Relaxed structures: Hf3S4Se2

The amount of As in Hf3S4Se2 was varied, by putting it in place of one S atom (site 1 of 2) in cells of 36 and 9 atoms. In each cell the atoms and the lattice relaxed.

As substituting for S (site 1 of 2) in Hf3S4Se2 (P-3m1), 6.25% As, relaxed in PBE+D3(BJ) (GPAW):
{"group": "P3m1", "cell": {"a": 7.291, "c": 17.4}, "sites": [["As", "1a", 0, 0, 0.9068], ["Hf", "1b", "1/3", "2/3", 0.3236], ["Hf", "1b", "1/3", "2/3", 0.6784], ["Hf", "1b", "1/3", "2/3", 0.9996], ["Hf", "3d", 0.3332, 0.1666, 0.324], ["Hf", "3d", 0.3335, 0.1667, 0.0008], ["Hf", "3d", 0.3337, 0.1668, 0.6756], ["S", "1a", 0, 0, 0.2432], ["S", "1c", "2/3", "1/3", 0.0835], ["S", "1c", "2/3", "1/3", 0.7567], ["S", "3d", 0.0011, 0.5006, 0.9177], ["S", "3d", 0.1648, 0.3297, 0.7578], ["S", "3d", 0.1669, 0.3339, 0.0835], ["S", "3d", 0.5002, 0.0005, 0.2428], ["Se", "1a", 0, 0, 0.5813], ["Se", "1c", "2/3", "1/3", 0.4185], ["Se", "3d", 0.0028, 0.5014, 0.5824], ["Se", "3d", 0.167, 0.3339, 0.4182]]}

As substituting for S (site 1 of 2) in Hf3S4Se2 (P-3m1), 25% As, spin-polarized, relaxed in PBE+D3(BJ) (GPAW):
9
Lattice="1.7989 -3.1159 0 1.7989 3.1159 0 0 0 17.9218" pbc="T T T"
Hf 0 0 0.176
S 1.799 -1.039 1.606
S 1.799 1.039 4.413
Hf 0 0 5.85
Se 1.799 -1.039 7.509
Se 1.799 1.039 10.38
Hf 0 0 12.038
S 1.799 -1.039 13.483
As 1.799 1.039 16.232
